Crystal record: RbZnAuTe2 (Cmme)

RbZnAuTe2 was modelled from RbMgAuTe2 (Cmme) by replacing Mg by Zn.

How was it computed?
The geometry is from HSE06 (VASP, 450 eV cutoff) under symmetry constraints. Single-point runs followed with mBJ (VASP). Values from r2SCAN (VASP) and the machine-learned potential MACE-MPA-0 follow a separate relaxation.

Computing times, on virtual CPUs of a shared Intel Xeon server
Method | k-points | One run
HSE06 (VASP) | 3×3×3 | 9.5 min on 16 CPUs
r2SCAN (VASP) | 4×4×4 | 3.1 min on 8 CPUs
mBJ (VASP) | 4×4×4 | 8 min on 2 CPUs
OFR2 (VASP) | 4×4×4 | 61 min on 2 CPUs
B3PW91 (VASP) | 2×2×2 | 3.6 min on 6 CPUs
MACE-MPA-0 | n/a | under 1 s on 1 CPU
One run is the wall time to compute the 10-atom cell from scratch, at fixed geometry with those k-points, plus any analysis of its bands, orbitals and charges, which differs between methods. Semilocal runs correct the energies, forces and stresses of HSE06 (VASP) for a coarse k-mesh, and a single run's time leaves them out.

Spin-orbit coupling is left out of the properties listed below, though the crystal holds Te. The HSE06 k-mesh is coarse, which can put its gap about 0.05 eV off.

Where are the atoms?
data_RbZnAuTe2
_symmetry_space_group_name_H-M 'Cmme'
_symmetry_Int_Tables_number 67
_cell_length_a 6.595
_cell_length_b 14.565
_cell_length_c 7.168
_cell_angle_alpha 90
_cell_angle_beta 90
_cell_angle_gamma 90
loop_
_atom_site_label
_atom_site_fract_x
_atom_site_fract_y
_atom_site_fract_z
Zn1 0.25 0 0
Rb1 0 0.25 0.2574
Te1 0 0.6051 0.2081
Au1 0 0 0.5

Zn has 4 Te at 2.70 Å.

What does the calculation predict?
Property | Method and value
Band gap (eV) | HSE06 gives 2.17, r2SCAN gives 1.68, mBJ gives 2.18
Formation energy (eV/atom) | HSE06 gives −0.672, r2SCAN gives −0.670, MACE-MPA-0 gives −0.593
Volume per atom (Å³) | HSE06 gives 34.43, r2SCAN gives 33.66, MACE-MPA-0 gives 35.13
Bulk modulus (GPa) | MACE-MPA-0 gives 15
Harmonic-mean electron mass (m_e) | mBJ gives 0.508
Harmonic-mean hole mass (m_e) | HSE06 gives 0.55, r2SCAN gives 0.56, mBJ gives 0.68

In HSE06 the gap is indirect.

What is known of its stability?
At 0 K, MACE-MPA-0 finds no imaginary vibration in a supercell of 80 atoms.